Relaxed structures: Ni2Ag3Cu2Ga

Hydrostatic pressure was applied to Ni2Ag3Cu2Ga. The atoms and the lattice relaxed at each pressure.

Ni2Ag3Cu2Ga (Pmmm), at 3 GPa, relaxed in PBE (VASP):
{"group": "Pmmm", "cell": {"a": 3.798, "b": 4.019, "c": 7.264}, "sites": [["Ag", "1d", 0.5, 0, 0.5], ["Ag", "1e", 0, 0.5, 0], ["Ag", "1g", 0, 0.5, 0.5], ["Cu", "2t", 0.5, 0.5, 0.2472], ["Ga", "1b", 0.5, 0, 0], ["Ni", "2q", 0, 0, 0.233]]}

Ni2Ag3Cu2Ga (Pmmm), at 6 GPa, relaxed in PBE (VASP):
{"group": "Pmmm", "cell": {"a": 3.775, "b": 3.987, "c": 7.217}, "sites": [["Ag", "1d", 0.5, 0, 0.5], ["Ag", "1e", 0, 0.5, 0], ["Ag", "1g", 0, 0.5, 0.5], ["Cu", "2t", 0.5, 0.5, 0.247], ["Ga", "1b", 0.5, 0, 0], ["Ni", "2q", 0, 0, 0.2338]]}

Ni2Ag3Cu2Ga (Pmmm), at 9 GPa, relaxed in PBE (VASP):
{"group": "Pmmm", "cell": {"a": 3.754, "b": 3.96, "c": 7.174}, "sites": [["Ag", "1d", 0.5, 0, 0.5], ["Ag", "1e", 0, 0.5, 0], ["Ag", "1g", 0, 0.5, 0.5], ["Cu", "2t", 0.5, 0.5, 0.2469], ["Ga", "1b", 0.5, 0, 0], ["Ni", "2q", 0, 0, 0.2345]]}

Ni2Ag3Cu2Ga (Pmmm), at 12 GPa, relaxed in PBE (VASP):
{"group": "Pmmm", "cell": {"a": 3.735, "b": 3.935, "c": 7.134}, "sites": [["Ag", "1d", 0.5, 0, 0.5], ["Ag", "1e", 0, 0.5, 0], ["Ag", "1g", 0, 0.5, 0.5], ["Cu", "2t", 0.5, 0.5, 0.2468], ["Ga", "1b", 0.5, 0, 0], ["Ni", "2q", 0, 0, 0.235]]}
